Relaxed structures: ZrTiNb2N4

In ZrTiNb2N4, every Nb atom was replaced by Hf or W. Each began in the structure of ZrTiNb2N4, and the atoms and the lattice relaxed within its symmetry.

ZrTiNb2N4 (I-4m2), relaxed in PBEsol:
{"group": "I-4m2", "cell": {"a": 4.392, "c": 8.757}, "sites": [["N", "4e", 0, 0, 0.2445], ["N", "4f", 0, 0.5, 0.002], ["Nb", "2b", 0, 0, 0.5], ["Nb", "2c", 0, 0.5, 0.25], ["Ti", "2a", 0, 0, 0], ["Zr", "2d", 0, 0.5, 0.75]]}

ZrTiHf2N4 (I-4m2), relaxed in r2SCAN:
{"group": "I-4m2", "cell": {"a": 4.486, "c": 8.969}, "sites": [["Hf", "2b", 0, 0, 0.5], ["Hf", "2c", 0, 0.5, 0.25], ["N", "4e", 0, 0, 0.2501], ["N", "4f", 0, 0.5, 0.0033], ["Ti", "2a", 0, 0, 0], ["Zr", "2d", 0, 0.5, 0.75]]}

ZrTiW2N4 (I-4m2), unstable to distortion according to a learned potential, relaxed in PBEsol:
{"group": "I-4m2", "cell": {"a": 4.35, "c": 8.648}, "sites": [["N", "4e", 0, 0, 0.2474], ["N", "4f", 0, 0.5, 0.0054], ["Ti", "2a", 0, 0, 0], ["W", "2b", 0, 0, 0.5], ["W", "2c", 0, 0.5, 0.25], ["Zr", "2d", 0, 0.5, 0.75]]}

ZrTiW2N4 (I-4m2), held on the lattice of ZrTiNb2N4, relaxed in r2SCAN:
{"group": "I-4m2", "cell": {"a": 4.424, "c": 8.819}, "sites": [["N", "4e", 0, 0, 0.2472], ["N", "4f", 0, 0.5, 0.0056], ["Ti", "2a", 0, 0, 0], ["W", "2b", 0, 0, 0.5], ["W", "2c", 0, 0.5, 0.25], ["Zr", "2d", 0, 0.5, 0.75]]}

ZrTiW2N4 (I-4m2), held on the lattice of ZrTiNb2N4, relaxed in PBEsol:
{"group": "I-4m2", "cell": {"a": 4.392, "c": 8.757}, "sites": [["N", "4e", 0, 0, 0.248], ["N", "4f", 0, 0.5, 0.0057], ["Ti", "2a", 0, 0, 0], ["W", "2b", 0, 0, 0.5], ["W", "2c", 0, 0.5, 0.25], ["Zr", "2d", 0, 0.5, 0.75]]}
